Computed properties of NbFeBi (F-43m)

NbFeBi was derived from NbFeSb (F-43m) by replacing Sb by Bi.

VASP relaxed the cell in PBEsol, with PBE PAW potentials (Fe, Nb_sv, Bi_d), a 450 eV cutoff, Gaussian smearing of 0.02 eV. That geometry also served for G0W0@PBE (VASP). A copy was also relaxed with the machine-learned potential PET-OMAD-S.

Computing times, on virtual CPUs of a shared Intel Xeon server
Method | k-points | One run
PBEsol (VASP) | 8×8×8 | not given
rSCAN (GPAW) | 8×8×8 | 55 s on 2 CPUs
G0W0@PBE (VASP) | 4×4×4 | not given
PET-OMAD-S | n/a | under 1 s on 1 CPU
One run is the wall time to compute the 3-atom cell from scratch, at fixed geometry with those k-points, plus any analysis of its bands, orbitals and charges, which differs between methods.

The G0W0@PBE gap is rough, as its k-mesh is coarse. The properties listed below are for a state with no moment on Fe. Spin-orbit coupling is left out of the properties listed below, though the crystal holds Bi. The thermal expansion is from quasi-harmonic theory to first order, for the perfect crystal. Against 85 measured crystals, PBEsol's mean coefficient was typically 8% off in insulators and 12% in metals, mostly too low, and one time in ten a quarter off or more. The phonons were computed in supercells, with k-meshes of their own. The learned potential's expansion is only a rough guide: typically 10% off PBEsol's, and at times a third or more.

Cubic, F-43m (No. 216), with a = 6.006 Å
Fe 4c (1/4, 1/4, 1/4)
Nb 4a (0, 0, 0)
Bi 4b (0, 0, 1/2)

Property | Method and value
Band gap (eV) | PBEsol gives 0.60, G0W0@PBE gives 0.44
Formation energy (eV/atom) | PBEsol gives −0.021
Volume per atom (Å³) | PBEsol gives 18.06, PET-OMAD-S gives 18.06
Mean linear thermal expansion coefficient at 300 K (10⁻⁶/K) | PBEsol gives 7.64, PET-OMAD-S gives 8.85

In PBEsol the gap is indirect; the valence edge is mainly Fe d; the conduction edge is mainly Nb d.

At 0 K, PBEsol finds no imaginary vibration at the zone centre.